Computed properties of MgY2O4 (Imma)

The starting structure is that of MgIn2O4 (Imma), with In replaced by Y.

We optimised the atoms and lattice with plane-wave r2SCAN in our DFT code, keeping the symmetry. For comparison we relaxed it with the hybrid HSE06 (our DFT code).

Computing times, on virtual CPUs of a shared AMD EPYC server
Method | k-points | One run
r2SCAN (our DFT code) | 6×6×6 | 62 s on 1 CPU
r2SCAN+D3(BJ)-ATM (our DFT code) | 6×6×6 | 42 s on 1 CPU
DD-RSH-CAM (VASP) | 3×3×3 | not given
HSE06 (our DFT code) | 3×3×3 | 64 s on 1 CPU
One run is the wall time to compute the 14-atom cell from scratch, at fixed geometry with those k-points, plus any analysis of its bands, orbitals and charges, which differs between methods. One run of DD-RSH-CAM (VASP) leaves out the run for its permittivity. Semilocal runs correct the energies, forces and stresses of HSE06 (our DFT code) for a coarse k-mesh, and a single run's time leaves them out.

For the thermal conductivity, force constants were fitted to randomly displaced supercells, with k-meshes of their own, for the phonons' Boltzmann equation with three-phonon, four-phonon and isotope scattering. The crystal is perfect, ordered and at its 0 K volume, and conduction and scattering by electrons are left out. With r2SCAN or PBEsol, half of about 90 measured crystals came within a fifth and nine in ten within a factor of 2, not counting the softest and most anharmonic, for which no value is given. Heat that tunnels between modes is added, by Wigner's formula. Where vibrations are sensitive to thermal motion, as here, PBEsol has typically come out a sixth too low. A learned potential lacks long-range dipole forces, and is typically 10 to 25% from DFT. The HSE06 k-mesh is coarse, which can put its gap about 0.05 eV off.

The crystal is orthorhombic (Imma). Its primitive cell in extended XYZ format, in Å:
14
Lattice="-3.289 3.3413 4.4523 3.289 -3.3413 4.4523 3.289 3.3413 -4.4523" pbc="T T T"
O 3.289 0.175 2.248
O 3.289 3.166 2.248
O 1.792 1.671 0.123
O -1.497 1.671 4.33
O 4.786 1.671 0.123
O 1.497 1.671 4.33
O 0 0.175 2.205
O 0 3.166 2.205
Mg 1.645 1.671 2.226
Mg -1.645 1.671 2.226
Y 0 5.012 1.058
Y 3.289 -1.671 3.394
Y 3.289 0 0
Y 0 0 4.452

Method | Band gap (eV) | Formation energy (eV/atom) | Volume per atom (Å³) | Mean lattice thermal conductivity at 300 K (W/(m K))
r2SCAN | 4.23 | −3.465 | 13.98 | 5.78
HSE06 | 5.20 | −3.318 | 13.93 | n/a

In r2SCAN the gap is direct; the valence edge is mainly O p; the conduction edge is mainly Y s, Y d and O s. The hybrid DD-RSH-CAM in the program VASP disagrees on the band gap, giving 6.65 eV.

At 0 K, r2SCAN finds no imaginary vibration at the zone centre.